Crystal record: Al4Co5 (I4/mmm)

Al4Co5 was modelled from Fe4Co5 (I4/mmm) by replacing Fe by Al.

Method
We optimised the atoms and lattice with plane-wave r2SCAN in our DFT code, keeping the symmetry. For comparison we relaxed it with the hybrid HSE06 (our DFT code).

Computing times, on virtual CPUs of a shared AMD EPYC server
Method | k-points | One run
r2SCAN (our DFT code) | 11×11×11 | 3.1 min on 1 CPU
r2SCAN (our DFT code, second run) | 11×11×11 | 90 s on 1 CPU
HSE06 (our DFT code) | 10×10×10 | 80 s on 16 CPUs
HSE12s (our DFT code) | 10×10×10 | 78 s on 16 CPUs
PBEsol+DMFT (w2dynamics) | 12×12×12 | not given
One run is the wall time to compute the 9-atom cell from scratch, at fixed geometry with those k-points, plus any analysis of its bands, orbitals and charges, which differs between methods. DMFT's k-points and times are for primitive cells, which can have fewer atoms, and one run covers its bands and all the iterations of its loop.

A machine-learned potential finds that this structure, once disturbed, distorts and gains at least 24 meV per atom. r2SCAN tends to overstate a metal's moments. HSE06 tends to make a metal's bands too wide and its moments too large, so a GGA is often nearer to measurement. The density of states is a broadened average over interpolated bands, and can be 20% or more from the value at the Fermi level itself. Bulk Al4Co5 was computed with parallel spins. At its relaxed geometry under PBEsol, the lower of two antiparallel starts ends within 15 meV per magnetic atom, so the true order is left open. That test may not hold for r2SCAN, which finds much larger moments.

Structure
The crystal is tetragonal (I4/mmm). Its primitive cell in JSON:
{"lattice_angstrom": [[0.0, 0.0, -2.8855], [4.3266, -4.3266, -1.4427], [-4.3266, -4.3266, 1.4427]], "species": ["Al", "Al", "Al", "Al", "Co", "Co", "Co", "Co", "Co"], "fractional": [[0.6579, 0.0, 0.3159], [0.3421, 0.0, 0.6841], [0.3421, 0.3159, 0.0], [0.6579, 0.6841, 0.0], [0.0, 0.0, 0.0], [0.662, 0.338, 0.662], [0.338, 0.662, 0.338], [0.0, 0.662, 0.662], [0.0, 0.338, 0.338]]}

Properties
Property | Method and value
Formation energy (eV/atom) | r2SCAN gives −0.321, HSE06 gives −0.435
Spin moment per atom (μB) | r2SCAN gives 0.74, HSE06 gives 0.86
Volume per atom (Å³) | r2SCAN gives 12.00, HSE06 gives 12.47
Density of states at E_F (states/eV per atom) | r2SCAN gives 0.46, HSE06 gives 0.14

It has no band gap in r2SCAN, and the states at the Fermi level are mainly Co d. It has none in HSE06 or HSE12s either. OptB88-vdW in the program VASP disagrees on the density of states at E_F, giving 1.05 states/eV per atom. PBEsol in our DFT code disagrees on the density of states at E_F, giving 1.03 states/eV per atom. Dynamical mean-field theory (PBEsol+DMFT in w2dynamics; U = 7.3 eV and J = 0.88 eV on Co d) describes the paramagnet at 600 K. Such results depend on U and J. The paramagnet is a Fermi liquid. It has a mass enhancement of 2.2 and no large unscreened d moment.

Stability
At 0 K, PBEsol in our DFT code finds it unstable against strain.